Relaxed structures: InAl5PAs5

In InAl5PAs5, every P atom was replaced by N or Sb. Each began in the structure of InAl5PAs5, and the atoms and the lattice relaxed within its symmetry.

InAl5PAs5 (P3m1), relaxed in PBEsol (VASP):
{"group": "P3m1", "cell": {"a": 4.027, "c": 19.912}, "sites": [["Al", "1a", 0, 0, 0.1646], ["Al", "1a", 0, 0, 0.8344], ["Al", "1c", "2/3", "1/3", 0.3293], ["Al", "1c", "2/3", "1/3", 0.6691], ["Al", "1c", "2/3", "1/3", 0.9995], ["As", "1a", 0, 0, 0.2885], ["As", "1a", 0, 0, 0.9583], ["As", "1c", "2/3", "1/3", 0.1234], ["As", "1c", "2/3", "1/3", 0.4524], ["As", "1c", "2/3", "1/3", 0.7932], ["In", "1a", 0, 0, 0.5057], ["P", "1a", 0, 0, 0.6337]]}

InAl5PAs5 (P3m1), relaxed in r2SCAN+D3(BJ) (VASP):
{"group": "P3m1", "cell": {"a": 4.007, "c": 19.846}, "sites": [["Al", "1a", 0, 0, 0.1645], ["Al", "1a", 0, 0, 0.8347], ["Al", "1c", "2/3", "1/3", 0.329], ["Al", "1c", "2/3", "1/3", 0.6696], ["Al", "1c", "2/3", "1/3", 0.9996], ["As", "1a", 0, 0, 0.2882], ["As", "1a", 0, 0, 0.9584], ["As", "1c", "2/3", "1/3", 0.1233], ["As", "1c", "2/3", "1/3", 0.4517], ["As", "1c", "2/3", "1/3", 0.7935], ["In", "1a", 0, 0, 0.5056], ["P", "1a", 0, 0, 0.6339]]}

InAl5NAs5 (P3m1), unstable to distortion according to a learned potential, relaxed in PBEsol (VASP):
{"group": "P3m1", "cell": {"a": 3.917, "c": 19.476}, "sites": [["Al", "1a", 0, 0, 0.1674], ["Al", "1a", 0, 0, 0.8248], ["Al", "1c", "2/3", "1/3", 0.3384], ["Al", "1c", "2/3", "1/3", 0.6548], ["Al", "1c", "2/3", "1/3", 0.9961], ["As", "1a", 0, 0, 0.2938], ["As", "1a", 0, 0, 0.9513], ["As", "1c", "2/3", "1/3", 0.1225], ["As", "1c", "2/3", "1/3", 0.4639], ["As", "1c", "2/3", "1/3", 0.7808], ["In", "1a", 0, 0, 0.5234], ["N", "1a", 0, 0, 0.6348]]}

InAl5NAs5 (P3m1), unstable to distortion according to a learned potential, relaxed in r2SCAN+D3(BJ) (VASP):
{"group": "P3m1", "cell": {"a": 3.899, "c": 19.401}, "sites": [["Al", "1a", 0, 0, 0.1671], ["Al", "1a", 0, 0, 0.8256], ["Al", "1c", "2/3", "1/3", 0.3376], ["Al", "1c", "2/3", "1/3", 0.6561], ["Al", "1c", "2/3", "1/3", 0.9964], ["As", "1a", 0, 0, 0.2933], ["As", "1a", 0, 0, 0.9518], ["As", "1c", "2/3", "1/3", 0.1225], ["As", "1c", "2/3", "1/3", 0.4627], ["As", "1c", "2/3", "1/3", 0.7816], ["In", "1a", 0, 0, 0.5228], ["N", "1a", 0, 0, 0.6347]]}

InAl5SbAs5 (P3m1), relaxed in PBEsol (VASP):
{"group": "P3m1", "cell": {"a": 4.11, "c": 20.307}, "sites": [["Al", "1a", 0, 0, 0.1624], ["Al", "1a", 0, 0, 0.8417], ["Al", "1c", "2/3", "1/3", 0.0021], ["Al", "1c", "2/3", "1/3", 0.3224], ["Al", "1c", "2/3", "1/3", 0.6817], ["As", "1a", 0, 0, 0.2842], ["As", "1a", 0, 0, 0.9635], ["As", "1c", "2/3", "1/3", 0.1238], ["As", "1c", "2/3", "1/3", 0.4434], ["As", "1c", "2/3", "1/3", 0.8033], ["In", "1a", 0, 0, 0.493], ["Sb", "1a", 0, 0, 0.6307]]}

InAl5SbAs5 (P3m1), relaxed in r2SCAN+D3(BJ) (VASP):
{"group": "P3m1", "cell": {"a": 4.091, "c": 20.247}, "sites": [["Al", "1a", 0, 0, 0.1624], ["Al", "1a", 0, 0, 0.8419], ["Al", "1c", "2/3", "1/3", 0.0022], ["Al", "1c", "2/3", "1/3", 0.3222], ["Al", "1c", "2/3", "1/3", 0.6822], ["As", "1a", 0, 0, 0.2839], ["As", "1a", 0, 0, 0.9634], ["As", "1c", "2/3", "1/3", 0.1236], ["As", "1c", "2/3", "1/3", 0.4428], ["As", "1c", "2/3", "1/3", 0.8034], ["In", "1a", 0, 0, 0.493], ["Sb", "1a", 0, 0, 0.631]]}
